Relaxed structures: NbMo5Ir2

One point defect at a time was put into NbMo5Ir2: Nb vacancy; Mo vacancy (site 2 of 2). The perfect cell has 32 atoms. Its lattice was held, and the atoms relaxed.

A neutral Nb vacancy in NbMo5Ir2 (P-4m2), 32-atom cell, relaxed in r2SCAN:
{"group": "I-4m2", "cell": {"a": 9.989, "c": 10.003}, "sites": [["Ir", "8i", 0, 0.2458, 0.6251], ["Ir", "8i", 0, 0.2495, 0.1346], ["Mo", "2a", 0, 0, 0], ["Mo", "2b", 0, 0, 0.5], ["Mo", "4f", 0, 0.5, 0.0158], ["Mo", "16j", 0.1237, 0.2533, 0.88], ["Mo", "16j", 0.124, 0.256, 0.3726], ["Nb", "2d", 0, 0.5, 0.75], ["Nb", "4e", 0, 0, 0.2513]]}

A neutral Nb vacancy in NbMo5Ir2 (P-4m2), 32-atom cell, relaxed in PBEsol:
{"group": "I-4m2", "cell": {"a": 9.933, "c": 9.942}, "sites": [["Ir", "8i", 0, 0.2467, 0.624], ["Ir", "8i", 0, 0.2502, 0.134], ["Mo", "2a", 0, 0, 0], ["Mo", "2b", 0, 0, 0.5], ["Mo", "4f", 0, 0.5, 0.0164], ["Mo", "16j", 0.1238, 0.2529, 0.8794], ["Mo", "16j", 0.1243, 0.2553, 0.3725], ["Nb", "2d", 0, 0.5, 0.75], ["Nb", "4e", 0, 0, 0.2512]]}

A neutral Mo vacancy (site 2 of 2) in NbMo5Ir2 (P-4m2), 32-atom cell, relaxed in r2SCAN:
{"group": "I-4m2", "cell": {"a": 9.989, "c": 10.003}, "sites": [["Ir", "8i", 0, 0.2468, 0.1234], ["Ir", "8i", 0, 0.2511, 0.6316], ["Mo", "2b", 0, 0, 0.5], ["Mo", "4f", 0, 0.5, 0.5007], ["Mo", "16j", 0.1232, 0.2474, 0.3762], ["Mo", "16j", 0.1251, 0.2502, 0.8842], ["Nb", "2c", 0, 0.5, 0.25], ["Nb", "2d", 0, 0.5, 0.75], ["Nb", "4e", 0, 0, 0.2346]]}

A neutral Mo vacancy (site 2 of 2) in NbMo5Ir2 (P-4m2), 32-atom cell, relaxed in PBEsol:
{"group": "I-4m2", "cell": {"a": 9.933, "c": 9.942}, "sites": [["Ir", "8i", 0, 0.2471, 0.1222], ["Ir", "8i", 0, 0.2506, 0.6311], ["Mo", "2b", 0, 0, 0.5], ["Mo", "4f", 0, 0.5, 0.5009], ["Mo", "16j", 0.1233, 0.2475, 0.3759], ["Mo", "16j", 0.1253, 0.2503, 0.8833], ["Nb", "2c", 0, 0.5, 0.25], ["Nb", "2d", 0, 0.5, 0.75], ["Nb", "4e", 0, 0, 0.2341]]}
